Relaxed structures: Ge3C5

In Ge3C5, one Ge atom in 24 was replaced by B, Si or As. All runs used one cell of 64 atoms, in which the atoms and the lattice relaxed.

B substituting for Ge in Ge3C5 (P-43m), 1 in 24, relaxed in PBE:
{"group": "P-42m", "cell": {"a": 8.665, "c": 8.694}, "sites": [["B", "1a", 0, 0, 0], ["C", "4n", 0.1233, 0.1233, 0.8998], ["C", "4n", 0.1405, 0.1405, 0.3905], ["C", "4n", 0.2453, 0.2453, 0.0026], ["C", "4n", 0.2495, 0.2495, 0.501], ["C", "4n", 0.358, 0.358, 0.89], ["C", "4n", 0.3603, 0.3603, 0.3897], ["C", "8o", 0.139, 0.3588, 0.6122], ["C", "8o", 0.1392, 0.3592, 0.1105], ["Ge", "1b", 0.5, 0.5, 0.5], ["Ge", "1c", 0, 0, 0.5], ["Ge", "1d", 0.5, 0.5, 0], ["Ge", "2e", 0, 0.5, 0], ["Ge", "2f", 0, 0.5, 0.5], ["Ge", "8o", 0, 0.2446, 0.2465], ["Ge", "8o", 0.2492, 0.4999, 0.7506]]}

Si substituting for Ge in Ge3C5 (P-43m), 1 in 24, relaxed in PBE:
{"group": "P-42m", "cell": {"a": 8.708, "c": 8.712}, "sites": [["C", "4n", 0.1341, 0.1341, 0.893], ["C", "4n", 0.14, 0.14, 0.3903], ["C", "4n", 0.2491, 0.2491, 0.001], ["C", "4n", 0.2499, 0.2499, 0.5005], ["C", "4n", 0.3597, 0.3597, 0.8898], ["C", "4n", 0.3605, 0.3605, 0.3896], ["C", "8o", 0.1394, 0.36, 0.6112], ["C", "8o", 0.1396, 0.3602, 0.1104], ["Ge", "1b", 0.5, 0.5, 0.5], ["Ge", "1c", 0, 0, 0.5], ["Ge", "1d", 0.5, 0.5, 0], ["Ge", "2e", 0, 0.5, 0], ["Ge", "2f", 0, 0.5, 0.5], ["Ge", "8o", 0.0007, 0.2487, 0.2494], ["Ge", "8o", 0.2499, 0.4999, 0.7502], ["Si", "1a", 0, 0, 0]]}

As substituting for Ge in Ge3C5 (P-43m), 1 in 24, relaxed in PBE:
{"group": "P-42m", "cell": {"a": 8.728, "c": 8.732}, "sites": [["As", "1a", 0, 0, 0], ["C", "4n", 0.1387, 0.1387, 0.89], ["C", "4n", 0.1401, 0.1401, 0.3909], ["C", "4n", 0.2502, 0.2502, 0.5008], ["C", "4n", 0.2509, 0.2509, 0.0023], ["C", "4n", 0.3597, 0.3597, 0.8903], ["C", "4n", 0.3604, 0.3604, 0.3898], ["C", "8o", 0.1398, 0.3603, 0.1105], ["C", "8o", 0.1399, 0.3601, 0.611], ["Ge", "1b", 0.5, 0.5, 0.5], ["Ge", "1c", 0, 0, 0.5], ["Ge", "1d", 0.5, 0.5, 0], ["Ge", "2e", 0, 0.5, 0], ["Ge", "2f", 0, 0.5, 0.5], ["Ge", "8o", 0.0017, 0.2503, 0.2511], ["Ge", "8o", 0.2504, 0.4999, 0.7502]]}
